Crystal record: MgCd3Zn3Se7 (R3m)

The starting structure is that of ZnSe (F-43m), with 1/7 of the Zn replaced by Mg and 3/7 of the Zn replaced by Cd in one ordered arrangement.

How was it computed?
Structure relaxed by PBEsol in the program VASP. Also run on that structure: LAK (VASP). Relaxed separately: the machine-learned potential PET-OMat-S.

Computing times, on virtual CPUs of a shared server
Method | k-points | One run
PBEsol (VASP) | 7×7×7 | 3.1 min on 4 CPUs
LAK (VASP) | 7×7×7 | 36 min on 12 CPUs
PET-OMat-S | n/a | under 1 s on 1 CPU
One run is the wall time to compute the 14-atom cell from scratch, at fixed geometry with those k-points, plus any analysis of its bands, orbitals and charges, which differs between methods.

What does the calculation predict?
Property | PBEsol | PET-OMat-S | LAK
Band gap (eV) | 0.77 | n/a | 1.80
Formation energy (eV/atom) | −0.676 | −0.730 | n/a
Volume per atom (Å³) | 25.36 | 26.73 | n/a
Bulk modulus (GPa) | n/a | 48 | n/a
Harmonic-mean electron mass (m_e) | 0.084 | n/a | 0.155
Harmonic-mean hole mass (m_e) | 0.24 | n/a | 0.40

In PBEsol the gap is direct; the valence edge is mainly Se p; the conduction edge is mainly Se s and Zn s.

What is known of its stability?
At 0 K, PET-OMat-S finds no imaginary vibration in a supercell of 56 atoms.

Where are the atoms?
data_MgCd3Zn3Se7
_symmetry_space_group_name_H-M 'R3m'
_symmetry_Int_Tables_number 160
_cell_length_a 4.142
_cell_length_b 4.142
_cell_length_c 71.676
_cell_angle_alpha 90
_cell_angle_beta 90
_cell_angle_gamma 120
loop_
_atom_site_label
_atom_site_fract_x
_atom_site_fract_y
_atom_site_fract_z
Mg1 0 0 0.2871
Zn1 0 0 0.0001
Zn2 0 0 0.4286
Zn3 0 0 0.8569
Se1 0 0 0.6771
Se2 0 0 0.3946
Se3 0 0 0.1054
Se4 0 0 0.8229
Se5 0 0 0.5337
Se6 0 0 0.2514
Se7 0 0 0.9661
Cd1 0 0 0.7137
Cd2 0 0 0.142
Cd3 0 0 0.5703